Relaxed structures: TiS2

Shear strain was applied to TiS2 between [1-100] and [11-20]. The strain is the decrease of the right angle between them, in hundredths of a radian. Only the atoms relaxed in the strained cells.

TiS2 (P-3m1), relaxed in vdW-DF-cx (VASP):
{"group": "P-3m1", "cell": {"a": 3.362, "c": 5.598}, "sites": [["S", "2d", "1/3", "2/3", 0.2556], ["Ti", "1a", 0, 0, 0]]}

TiS2 (P-3m1), +1.2% shear strain between [1-100] and [11-20], relaxed in r2SCAN+D3(BJ) (our DFT code):
{"group": "P-1", "cell": {"a": 3.385, "b": 3.403, "c": 5.698, "alpha": 90.0, "beta": 90.0, "gamma": 119.48}, "sites": [["S", "2i", 0.3334, 0.6655, 0.2465], ["Ti", "1a", 0, 0, 0]]}

TiS2 (P-3m1), +1.2% shear strain between [1-100] and [11-20], relaxed in rVV10 (our DFT code):
{"group": "P-1", "cell": {"a": 3.422, "b": 3.44, "c": 5.717, "alpha": 90.0, "beta": 90.0, "gamma": 119.48}, "sites": [["S", "2i", 0.3334, 0.6655, 0.249], ["Ti", "1a", 0, 0, 0]]}

TiS2 (P-3m1), +1.2% shear strain between [1-100] and [11-20], relaxed in r2SCAN+rVV10 (VASP):
{"group": "P-1", "cell": {"a": 3.392, "b": 3.41, "c": 5.728, "alpha": 90.0, "beta": 90.0, "gamma": 119.48}, "sites": [["S", "2i", 0.3334, 0.6655, 0.2456], ["Ti", "1a", 0, 0, 0]]}

TiS2 (P-3m1), +1.2% shear strain between [1-100] and [11-20], relaxed in HSE06+D3(BJ) (our DFT code):
{"group": "P-1", "cell": {"a": 3.336, "b": 3.354, "c": 5.503, "alpha": 90.0, "beta": 90.0, "gamma": 119.48}, "sites": [["S", "2i", 0.3334, 0.6655, 0.2552], ["Ti", "1a", 0, 0, 0]]}

TiS2 (P-3m1), +1.2% shear strain between [1-100] and [11-20], relaxed in LDA (SIESTA):
{"group": "P-1", "cell": {"a": 3.307, "b": 3.324, "c": 5.434, "alpha": 90.0, "beta": 90.0, "gamma": 119.48}, "sites": [["S", "2i", 0.3333, 0.6653, 0.2631], ["Ti", "1a", 0, 0, 0]]}

TiS2 (P-3m1), +2.4% shear strain between [1-100] and [11-20], relaxed in r2SCAN+D3(BJ) (our DFT code):
{"group": "P-1", "cell": {"a": 3.368, "b": 3.403, "c": 5.698, "alpha": 90.0, "beta": 90.0, "gamma": 118.97}, "sites": [["S", "2i", 0.3334, 0.6644, 0.2465], ["Ti", "1a", 0, 0, 0]]}

TiS2 (P-3m1), +2.4% shear strain between [1-100] and [11-20], relaxed in rVV10 (our DFT code):
{"group": "P-1", "cell": {"a": 3.404, "b": 3.44, "c": 5.717, "alpha": 90.0, "beta": 90.0, "gamma": 118.97}, "sites": [["S", "2i", 0.3334, 0.6644, 0.249], ["Ti", "1a", 0, 0, 0]]}

TiS2 (P-3m1), +2.4% shear strain between [1-100] and [11-20], relaxed in r2SCAN+rVV10 (VASP):
{"group": "P-1", "cell": {"a": 3.374, "b": 3.41, "c": 5.728, "alpha": 90.0, "beta": 90.0, "gamma": 118.97}, "sites": [["S", "2i", 0.3334, 0.6644, 0.2457], ["Ti", "1a", 0, 0, 0]]}

TiS2 (P-3m1), +2.4% shear strain between [1-100] and [11-20], relaxed in HSE06+D3(BJ) (our DFT code):
{"group": "P-1", "cell": {"a": 3.319, "b": 3.354, "c": 5.503, "alpha": 90.0, "beta": 90.0, "gamma": 118.97}, "sites": [["S", "2i", 0.3334, 0.6644, 0.2552], ["Ti", "1a", 0, 0, 0]]}

TiS2 (P-3m1), +2.4% shear strain between [1-100] and [11-20], relaxed in LDA (SIESTA):
{"group": "P-1", "cell": {"a": 3.289, "b": 3.324, "c": 5.434, "alpha": 90.0, "beta": 90.0, "gamma": 118.97}, "sites": [["S", "2i", 0.3334, 0.6639, 0.2631], ["Ti", "1a", 0, 0, 0]]}

TiS2 (P-3m1), +3.6% shear strain between [1-100] and [11-20], relaxed in r2SCAN+D3(BJ) (our DFT code):
{"group": "P-1", "cell": {"a": 3.35, "b": 3.404, "c": 5.698, "alpha": 90.0, "beta": 90.0, "gamma": 118.44}, "sites": [["S", "2i", 0.3336, 0.6633, 0.2466], ["Ti", "1a", 0, 0, 0]]}

TiS2 (P-3m1), +3.6% shear strain between [1-100] and [11-20], relaxed in rVV10 (our DFT code):
{"group": "P-1", "cell": {"a": 3.387, "b": 3.441, "c": 5.717, "alpha": 90.0, "beta": 90.0, "gamma": 118.44}, "sites": [["S", "2i", 0.3336, 0.6633, 0.2491], ["Ti", "1a", 0, 0, 0]]}

TiS2 (P-3m1), +3.6% shear strain between [1-100] and [11-20], relaxed in vdW-DF-cx (VASP):
{"group": "P-1", "cell": {"a": 3.31, "b": 3.363, "c": 5.598, "alpha": 90.0, "beta": 90.0, "gamma": 118.44}, "sites": [["S", "2i", 0.3336, 0.6627, 0.2556], ["Ti", "1a", 0, 0, 0]]}

TiS2 (P-3m1), +3.6% shear strain between [1-100] and [11-20], relaxed in r2SCAN+rVV10 (VASP):
{"group": "P-1", "cell": {"a": 3.356, "b": 3.41, "c": 5.728, "alpha": 90.0, "beta": 90.0, "gamma": 118.44}, "sites": [["S", "2i", 0.3335, 0.6632, 0.2457], ["Ti", "1a", 0, 0, 0]]}

TiS2 (P-3m1), +3.6% shear strain between [1-100] and [11-20], relaxed in HSE06+D3(BJ) (our DFT code):
{"group": "P-1", "cell": {"a": 3.302, "b": 3.354, "c": 5.503, "alpha": 90.0, "beta": 90.0, "gamma": 118.44}, "sites": [["S", "2i", 0.3336, 0.6633, 0.2552], ["Ti", "1a", 0, 0, 0]]}

TiS2 (P-3m1), +3.6% shear strain between [1-100] and [11-20], relaxed in LDA (SIESTA):
{"group": "P-1", "cell": {"a": 3.272, "b": 3.325, "c": 5.434, "alpha": 90.0, "beta": 90.0, "gamma": 118.44}, "sites": [["S", "2i", 0.3335, 0.6625, 0.2632], ["Ti", "1a", 0, 0, 0]]}
